Computed properties of Rb3NaBr4 (Pm-3m)

This crystal was derived from NaBr (Fm-3m) by replacing 75% of the Na by Rb in an ordered pattern.

VASP relaxed the cell in PBEsol, with PBE PAW potentials (Na_pv, Br, Rb_sv), a 450 eV cutoff, Gaussian smearing of 0.02 eV. That geometry also served for the hybrid HSE06@PBE (GPAW). A copy was also relaxed with the machine-learned potential PET-OMAD-S.

Computing times, on virtual CPUs of a shared server
Method | k-points | One run
PBEsol (VASP) | 5×5×5 | not given
r2SCAN+D3(BJ) (VASP) | 5×5×5 | not given
HSE06@PBE (GPAW) | 3×3×3 | 33 s on 4 CPUs
PET-OMAD-S | n/a | under 1 s on 1 CPU
One run is the wall time to compute the 8-atom cell from scratch, at fixed geometry with those k-points, plus any analysis of its bands, orbitals and charges, which differs between methods.

A machine-learned potential finds that this structure, once disturbed, distorts and gains at least 15 meV per atom. The formation energy's elemental references include the Br2 molecule.

The crystal is cubic (Pm-3m). Its primitive cell in POSCAR format:
Rb3NaBr4
1.0
0 0 -6.69
0 -6.69 0
-6.69 0 0
Rb Na Br
3 1 4
Direct
0 0 0
0 0.5 0.5
0.5 0 0.5
0.5 0.5 0
0.5 0.5 0.5
0.5 0 0
0 0.5 0
0 0 0.5

Rb has 6 Br at 3.35 Å; Na has 6 Br at 3.35 Å.

Band gap (eV): PBEsol gives 3.81, HSE06@PBE gives 5.00
Formation energy (eV/atom): PBEsol gives −1.765, PET-OMAD-S gives −1.753
Volume per atom (Å³): PBEsol gives 37.43, PET-OMAD-S gives 37.43
Bulk modulus (GPa): PBEsol gives 15, PET-OMAD-S gives 15
Harmonic-mean electron mass (m_e): PBEsol gives 0.386
Harmonic-mean hole mass (m_e): PBEsol gives 1.24

In PBEsol the gap is direct in this ordered cell; the valence edge is mainly Br p. LDA in the program Quantum ESPRESSO disagrees on the volume per atom, giving 34.69 Å³.

At 0 K, PBEsol finds it unstable, with imaginary vibration at the zone centre (down to 56i cm⁻¹).